Orthorhombic BaSiBi2 from first principles

BaSiBi2 was built from BaSnBi2 (C2/m) by replacing Sn by Si.

Method
Structure relaxed by r2SCAN in the program VASP. Relaxed separately: PBEsol (VASP).

Computing times, on virtual CPUs of a shared Intel Xeon server
Method | k-points | One run
r2SCAN (VASP) | 9×9×4 | not given
r2SCAN (GPAW) | 9×9×4 | 5.8 min on 8 CPUs
PBEsol (VASP) | 9×9×4 | not given
v2-sregTM (VASP) | 9×9×4 | not given
HSE06 (VASP) | 8×8×4 | not given
One run is the wall time to compute the 8-atom cell from scratch, at fixed geometry with those k-points, plus any analysis of its bands, orbitals and charges, which differs between methods. HSE06 (VASP) takes its exact exchange from every second k-point along each axis.

In a related crystal, the density of states at E_F still moved on a denser k-mesh. The density of states is a broadened average over interpolated bands, and can be 20% or more from the value at the Fermi level itself.

Structure
data_BaSiBi2
_symmetry_space_group_name_H-M 'Cmcm'
_symmetry_Int_Tables_number 63
_cell_length_a 4.522
_cell_length_b 12.113
_cell_length_c 9.188
_cell_angle_alpha 90
_cell_angle_beta 90
_cell_angle_gamma 90
loop_
_atom_site_label
_atom_site_fract_x
_atom_site_fract_y
_atom_site_fract_z
Si1 0 0.2108 0.75
Ba1 0 0.074 0.25
Bi1 0 0.3636 0.0598

Properties
Formation energy (eV/atom): r2SCAN gives −0.232, PBEsol gives −0.290
Volume per atom (Å³): r2SCAN gives 31.45, PBEsol gives 29.87
Density of states at E_F (states/eV per atom): r2SCAN gives 0.36, PBEsol gives 0.40

It has no band gap in r2SCAN, and the states at the Fermi level are mainly Bi p. It has none in HSE06 either. The machine-learned potential PET-MAD-S 1.6 has no result, as it relaxes the crystal to another structure.